Relaxed structures: SbTe

In SbTe, one Sb atom in 18 (site 3 of 3) was replaced by Ti, Cr or Pt. All runs used one cell of 36 atoms, in which the atoms and the lattice relaxed.

Ti substituting for Sb (site 3 of 3) in SbTe (P-3m1), 1 in 18, spin-polarized, relaxed in r2SCAN+D3(BJ):
{"group": "P31m", "cell": {"a": 7.472, "c": 23.357}, "sites": [["Sb", "1a", 0, 0, 0.2971], ["Sb", "2b", "1/3", "2/3", 0.2956], ["Sb", "2b", "1/3", "2/3", 0.5325], ["Sb", "3c", 0, 0.3332, 0.1284], ["Sb", "3c", 0, 0.334, 0.8689], ["Sb", "3c", 0, 0.673, 0.7044], ["Sb", "3c", 0, 0.7018, 0.4798], ["Te", "1a", 0, 0, 0.0549], ["Te", "1a", 0, 0, 0.784], ["Te", "2b", "1/3", "2/3", 0.0552], ["Te", "2b", "1/3", "2/3", 0.7819], ["Te", "3c", 0, 0.3154, 0.6268], ["Te", "3c", 0, 0.3335, 0.3678], ["Te", "3c", 0, 0.6653, 0.2103], ["Te", "3c", 0, 0.6716, 0.9394], ["Ti", "1a", 0, 0, 0.5562]]}

Ti substituting for Sb (site 3 of 3) in SbTe (P-3m1), 1 in 18, spin-polarized, relaxed in rVV10:
{"group": "P31m", "cell": {"a": 7.656, "c": 23.515}, "sites": [["Sb", "1a", 0, 0, 0.7028], ["Sb", "2b", "1/3", "2/3", 0.4687], ["Sb", "2b", "1/3", "2/3", 0.7045], ["Sb", "3c", 0, 0.2962, 0.5218], ["Sb", "3c", 0, 0.3276, 0.295], ["Sb", "3c", 0, 0.6642, 0.1275], ["Sb", "3c", 0, 0.6668, 0.8736], ["Te", "1a", 0, 0, 0.2158], ["Te", "1a", 0, 0, 0.9477], ["Te", "2b", "1/3", "2/3", 0.2168], ["Te", "2b", "1/3", "2/3", 0.9474], ["Te", "3c", 0, 0.33, 0.0565], ["Te", "3c", 0, 0.3355, 0.7912], ["Te", "3c", 0, 0.6671, 0.632], ["Te", "3c", 0, 0.686, 0.3739], ["Ti", "1a", 0, 0, 0.4447]]}

Cr substituting for Sb (site 3 of 3) in SbTe (P-3m1), 1 in 18, spin-polarized, relaxed in r2SCAN+D3(BJ):
{"group": "P31m", "cell": {"a": 7.403, "c": 23.709}, "sites": [["Cr", "1a", 0, 0, 0.5503], ["Sb", "1a", 0, 0, 0.2995], ["Sb", "2b", "1/3", "2/3", 0.2964], ["Sb", "2b", "1/3", "2/3", 0.5298], ["Sb", "3c", 0, 0.3004, 0.4767], ["Sb", "3c", 0, 0.3267, 0.7014], ["Sb", "3c", 0, 0.6598, 0.8688], ["Sb", "3c", 0, 0.6663, 0.1303], ["Te", "1a", 0, 0, 0.0571], ["Te", "1a", 0, 0, 0.7808], ["Te", "2b", "1/3", "2/3", 0.0578], ["Te", "2b", "1/3", "2/3", 0.7844], ["Te", "3c", 0, 0.3348, 0.9405], ["Te", "3c", 0, 0.3354, 0.2122], ["Te", "3c", 0, 0.667, 0.3693], ["Te", "3c", 0, 0.6839, 0.626]]}

Cr substituting for Sb (site 3 of 3) in SbTe (P-3m1), 1 in 18, spin-polarized, relaxed in rVV10:
{"group": "P31m", "cell": {"a": 7.6, "c": 23.778}, "sites": [["Cr", "1a", 0, 0, 0.4498], ["Sb", "1a", 0, 0, 0.701], ["Sb", "2b", "1/3", "2/3", 0.4698], ["Sb", "2b", "1/3", "2/3", 0.7035], ["Sb", "3c", 0, 0.3337, 0.8722], ["Sb", "3c", 0, 0.3401, 0.1281], ["Sb", "3c", 0, 0.6717, 0.298], ["Sb", "3c", 0, 0.704, 0.5231], ["Te", "1a", 0, 0, 0.2189], ["Te", "1a", 0, 0, 0.946], ["Te", "2b", "1/3", "2/3", 0.215], ["Te", "2b", "1/3", "2/3", 0.9456], ["Te", "3c", 0, 0.3126, 0.3746], ["Te", "3c", 0, 0.332, 0.6305], ["Te", "3c", 0, 0.6637, 0.7895], ["Te", "3c", 0, 0.6661, 0.0561]]}

Pt substituting for Sb (site 3 of 3) in SbTe (P-3m1), 1 in 18, relaxed in r2SCAN+D3(BJ):
{"group": "P31m", "cell": {"a": 7.365, "c": 23.831}, "sites": [["Pt", "1a", 0, 0, 0.4533], ["Sb", "1a", 0, 0, 0.7], ["Sb", "2b", "1/3", "2/3", 0.4682], ["Sb", "2b", "1/3", "2/3", 0.7032], ["Sb", "3c", 0, 0.2932, 0.5209], ["Sb", "3c", 0, 0.3326, 0.301], ["Sb", "3c", 0, 0.6602, 0.1325], ["Sb", "3c", 0, 0.6668, 0.869], ["Te", "1a", 0, 0, 0.2214], ["Te", "1a", 0, 0, 0.942], ["Te", "2b", "1/3", "2/3", 0.2149], ["Te", "2b", "1/3", "2/3", 0.9412], ["Te", "3c", 0, 0.3346, 0.7862], ["Te", "3c", 0, 0.3375, 0.0601], ["Te", "3c", 0, 0.666, 0.6297], ["Te", "3c", 0, 0.6933, 0.3766]]}

Pt substituting for Sb (site 3 of 3) in SbTe (P-3m1), 1 in 18, relaxed in rVV10:
{"group": "P31m", "cell": {"a": 7.578, "c": 23.861}, "sites": [["Pt", "1a", 0, 0, 0.5452], ["Sb", "1a", 0, 0, 0.2991], ["Sb", "2b", "1/3", "2/3", 0.296], ["Sb", "2b", "1/3", "2/3", 0.5319], ["Sb", "3c", 0, 0.2941, 0.4775], ["Sb", "3c", 0, 0.3317, 0.7005], ["Sb", "3c", 0, 0.6601, 0.8709], ["Sb", "3c", 0, 0.6669, 0.1279], ["Te", "1a", 0, 0, 0.0546], ["Te", "1a", 0, 0, 0.7808], ["Te", "2b", "1/3", "2/3", 0.055], ["Te", "2b", "1/3", "2/3", 0.7863], ["Te", "3c", 0, 0.3357, 0.2121], ["Te", "3c", 0, 0.3362, 0.9437], ["Te", "3c", 0, 0.6672, 0.3701], ["Te", "3c", 0, 0.6913, 0.6245]]}
